Computed properties of Bi3As5Se12 (Pm)

Bi3As5Se12 was derived from Bi2Se3 (Pnma) by replacing 62.5% of the Bi by As in an ordered pattern.

Method
We optimised the atoms and lattice with plane-wave HSE06 in our DFT code, keeping the symmetry. For comparison we relaxed it with r2SCAN (our DFT code).

Computing times, on virtual CPUs of a shared AMD EPYC server
Method | k-points | One run
HSE06 (our DFT code) | 2×5×2 | 2.2 min on 6 CPUs
r2SCAN (our DFT code) | 2×5×2 | 93 s on 2 CPUs
revTPSS (VASP) | 2×5×2 | not given
mTASK (VASP) | 2×5×2 | not given
r2SCANh (our DFT code) | 1×3×1 | 59 s on 2 CPUs
One run is the wall time to compute the 20-atom cell from scratch, at fixed geometry with those k-points, plus any analysis of its bands, orbitals and charges, which differs between methods.

A machine-learned potential finds that this structure, once disturbed, distorts and gains at least 14 meV per atom. Spin-orbit coupling is left out of the properties listed below, though the crystal holds Bi.

Structure
The crystal is monoclinic (Pm). Its primitive cell in extended XYZ format, in Å:
20
Lattice="13.2657 0 -0.0191 0 3.8517 0 -0.0185 0 11.2279" pbc="T T T"
Se 0.426 0.963 7.156
Se 12.59 2.889 4.035
Se 6.186 2.889 1.637
Se 7.329 0.963 9.858
Se 2.467 0.963 3.773
Se 10.445 2.889 7.916
Se 4.068 2.889 8.957
Se 9.278 0.963 2.001
Se 5.202 0.963 6.17
Se 8.467 2.889 5.018
Se 1.881 2.889 0.34
Se 11.642 0.963 10.612
Bi 0.564 0.963 1.707
Bi 4.883 0.963 10.902
Bi 11.306 0.963 5.992
As 12.499 2.889 9.19
As 6.029 2.889 7.535
As 7.554 0.963 3.677
As 8.231 2.889 0.413
As 1.427 2.889 5.197

Properties
Property | Method and value
Band gap (eV) | HSE06 gives 1.12, r2SCAN gives 0.76
Formation energy (eV/atom) | HSE06 gives −0.177, r2SCAN gives −0.191
Volume per atom (Å³) | HSE06 gives 28.68, r2SCAN gives 28.04
Harmonic-mean electron mass (m_e) | r2SCAN gives 0.313

PBEsol in our DFT code disagrees on the band gap, giving 0.40 eV. The machine-learned potential PET-OMAD-S disagrees on the volume per atom, giving 25.82 Å³.

Stability
At 0 K, the machine-learned potential PET-OMAD-S finds it unstable, with imaginary vibration in a supercell of 80 atoms (down to 49i cm⁻¹).